Relaxed structures: Sc

In pure Sc, every Sc atom was replaced by Li, Y or Lu. Each began in the structure of Sc, and the atoms and the lattice relaxed within its symmetry.

Lu (P63/mmc), relaxed in PBEsol (VASP):
{"group": "P6_3/mmc", "cell": {"a": 3.463, "c": 5.366}, "sites": [["Lu", "2c", "1/3", "2/3", 0.25]]}
